Computed properties of In3GaSb2As2 (P-4m2)

This crystal was derived from In3GaP2As2 (P-4m2; itself made from In2PAs by substitution) by replacing P by Sb.

Structure relaxed by PBEsol in our DFT code. Relaxed separately: the machine-learned potential PET-OMAD-S and r2SCAN (our DFT code).

Computing times, on virtual CPUs of a shared Intel Xeon (Granite Rapids) server
Method | k-points | One run
PBEsol (our DFT code) | 6×6×1 | 3.2 min on 2 CPUs
r2SCAN (our DFT code) | 6×6×1 | 1.7 min on 1 CPU
PET-OMAD-S | n/a | under 1 s on 1 CPU
One run is the wall time to compute the 16-atom cell from scratch, at fixed geometry with those k-points, plus any analysis of its bands, orbitals and charges, which differs between methods.

The hardness isn't simulated, but is estimated as 0.151 times the shear modulus, by Teter's empirical rule. In tests on known covalent crystals, that was typically within 20% of the measured hardness, and at times 50% off. It leaves out the hardening of real samples by alloying, dopants and other defects.

The crystal is tetragonal (P-4m2). Its primitive cell in POSCAR format:
In3GaSb2As2
1.0
4.3843 0 0
0 4.3843 0
0 0 24.858
Sb Ga As In
4 2 4 6
Direct
0 0 0.8877
0 0 0.1123
0 0 0.3708
0 0 0.6292
0.5 0 0.9476
0 0.5 0.0524
0.5 0.5 0.7583
0.5 0.5 0
0.5 0.5 0.2417
0.5 0.5 0.5
0 0.5 0.8185
0.5 0 0.1815
0.5 0 0.4397
0 0.5 0.302
0.5 0 0.698
0 0.5 0.5603

Property | PBEsol | PET-OMAD-S | r2SCAN
Formation energy (eV/atom) | −0.117 | −0.128 | −0.280
Volume per atom (Å³) | 29.86 | 29.85 | 30.25
Bulk modulus (GPa) | 50 | 48 | 52
Vickers hardness estimate (GPa) | 3.4 | 3.5 | n/a
Shear modulus (GPa) | 23 | 23 | n/a
Debye temperature from elasticity (K) | 216 | 218 | n/a

It has no band gap in PBEsol.

At 0 K, PBEsol finds no imaginary vibration at the zone centre, though local-orbital PBE+D3 in the program CP2K finds it unstable, with imaginary vibration at the zone centre (down to 100i cm⁻¹).